HfZrSbAs (P-6m2)

The starting structure is a calculated one from the Open Quantum Materials Database.

How was it computed?
Structure relaxed by r2SCAN in our DFT code. Relaxed separately: PBEsol (our DFT code) and the machine-learned potential PET-OMat-S.

Computing times, on virtual CPUs of a shared AMD EPYC server
Method | k-points | One run
r2SCAN (our DFT code) | 12×12×3 | 84 s on 1 CPU
r2SCAN (VASP) | 12×12×3 | not given
PBEsol (our DFT code) | 12×12×3 | 59 s on 1 CPU
r2SCAN+SOC (our DFT code) | 12×12×3 | 1.7 min on 2 CPUs
SCAN+rVV10 (VASP) | 12×12×3 | not given
HSE06 (our DFT code) | 11×11×3 | 44 s on 12 CPUs
PET-OMat-S | n/a | under 1 s on 1 CPU
One run is the wall time to compute the 8-atom cell from scratch, at fixed geometry with those k-points, plus any analysis of its bands, orbitals and charges, which differs between methods.

The density of states is a broadened average over interpolated bands, and can be 20% or more from the value at the Fermi level itself.

Where are the atoms?
{"space_group": "P-6m2 (No. 187)", "abc_angstrom": [3.921, 3.921, 13.239], "angles": [90, 90, 120], "sites": [["As", "2h", 0.3333, 0.6667, 0.2539], ["Zr", "2g", 0, 0, 0.1441], ["Sb", "1e", 0.6667, 0.3333, 0], ["Sb", "1b", 0, 0, 0.5], ["Hf", "2i", 0.6667, 0.3333, 0.359]]}

What is known of its stability?
At 0 K, PBEsol finds no imaginary vibration at the zone centre.

What does the calculation predict?
Property | Method and value
Formation energy (eV/atom) | r2SCAN gives −1.037, PBEsol gives −0.953, PET-OMat-S gives −0.867
Volume per atom (Å³) | r2SCAN gives 22.04, PBEsol gives 21.39, PET-OMat-S gives 22.28
Bulk modulus (GPa) | PBEsol gives 120, PET-OMat-S gives 109
Density of states at E_F (states/eV per atom) | r2SCAN gives 0.26, PBEsol gives 0.26
Shear modulus (GPa) | PBEsol gives 63, PET-OMat-S gives 57
Debye temperature from elasticity (K) | PBEsol gives 314, PET-OMat-S gives 301
Highest phonon at Γ (cm⁻¹) | PBEsol gives 261, PET-OMat-S gives 249

It has no band gap in r2SCAN, and the states at the Fermi level are mainly Zr d and Hf d. It has none in HSE06 either.